Relaxed structures: Ga3Al3As5Sb

In Ga3Al3As5Sb, one Al atom in 12 (site 2 of 3) was replaced by Zn or Sn. All runs used one cell of 48 atoms, in which the atoms and the lattice relaxed.

Ga3Al3As5Sb (P3m1), relaxed in PBE (VASP):
{"group": "P3m1", "cell": {"a": 4.109, "c": 20.326}, "sites": [["Al", "1b", "1/3", "2/3", 0.6688], ["Al", "1c", "2/3", "1/3", 0.1564], ["Al", "1c", "2/3", "1/3", 0.8311], ["As", "1b", "1/3", "2/3", 0.5459], ["As", "1b", "1/3", "2/3", 0.8706], ["As", "1c", "2/3", "1/3", 0.0342], ["As", "1c", "2/3", "1/3", 0.382], ["As", "1c", "2/3", "1/3", 0.7084], ["Ga", "1b", "1/3", "2/3", 0.342], ["Ga", "1b", "1/3", "2/3", 0.9937], ["Ga", "1c", "2/3", "1/3", 0.5053], ["Sb", "1b", "1/3", "2/3", 0.2098]]}

Zn substituting for Al (site 2 of 3) in Ga3Al3As5Sb (P3m1), 1 in 12, relaxed in PBE (VASP):
{"group": "P3m1", "cell": {"a": 8.187, "c": 20.388}, "sites": [["Al", "1c", "2/3", "1/3", 0.17], ["Al", "1c", "2/3", "1/3", 0.8451], ["Al", "3d", 0.0044, 0.5022, 0.3296], ["Al", "3d", 0.1665, 0.3329, 0.8452], ["Al", "3d", 0.1673, 0.3347, 0.1707], ["As", "1a", 0, 0, 0.1305], ["As", "1a", 0, 0, 0.4529], ["As", "1c", "2/3", "1/3", 0.2921], ["As", "1c", "2/3", "1/3", 0.6167], ["As", "1c", "2/3", "1/3", 0.9661], ["As", "3d", 0.0012, 0.5006, 0.4531], ["As", "3d", 0.1658, 0.3316, 0.2915], ["As", "3d", 0.1665, 0.3329, 0.9663], ["As", "3d", 0.167, 0.3341, 0.6174], ["As", "3d", 0.5001, 0.0001, 0.1296], ["Ga", "1a", 0, 0, 0.0088], ["Ga", "1a", 0, 0, 0.6567], ["Ga", "1c", "2/3", "1/3", 0.4926], ["Ga", "3d", 0.1651, 0.3303, 0.4939], ["Ga", "3d", 0.5001, 0.0001, 0.0078], ["Ga", "3d", 0.5001, 0.0003, 0.6573], ["Sb", "1a", 0, 0, 0.7893], ["Sb", "3d", 0, 0.5, 0.7897], ["Zn", "1a", 0, 0, 0.3311]]}

Sn substituting for Al (site 2 of 3) in Ga3Al3As5Sb (P3m1), 1 in 12, relaxed in PBE (VASP):
{"group": "P3m1", "cell": {"a": 8.284, "c": 20.294}, "sites": [["Al", "1c", "2/3", "1/3", 0.1669], ["Al", "1c", "2/3", "1/3", 0.842], ["Al", "3d", 0.1663, 0.3325, 0.8426], ["Al", "3d", 0.168, 0.3361, 0.165], ["Al", "3d", 0.502, 0.004, 0.3334], ["As", "1a", 0, 0, 0.13], ["As", "1a", 0, 0, 0.4621], ["As", "1c", "2/3", "1/3", 0.2909], ["As", "1c", "2/3", "1/3", 0.6202], ["As", "1c", "2/3", "1/3", 0.9648], ["As", "3d", 0.1664, 0.3329, 0.9656], ["As", "3d", 0.1671, 0.3343, 0.6199], ["As", "3d", 0.1773, 0.3547, 0.2887], ["As", "3d", 0.5007, 0.0014, 0.4558], ["As", "3d", 0.5008, 0.0016, 0.1278], ["Ga", "1a", 0, 0, 0.0052], ["Ga", "1a", 0, 0, 0.658], ["Ga", "1c", "2/3", "1/3", 0.4972], ["Ga", "3d", 0.0001, 0.5001, 0.659], ["Ga", "3d", 0.1692, 0.3385, 0.4968], ["Ga", "3d", 0.5003, 0.0006, 0.0039], ["Sb", "1a", 0, 0, 0.7905], ["Sb", "3d", 0.0005, 0.5003, 0.7914], ["Sn", "1a", 0, 0, 0.3306]]}
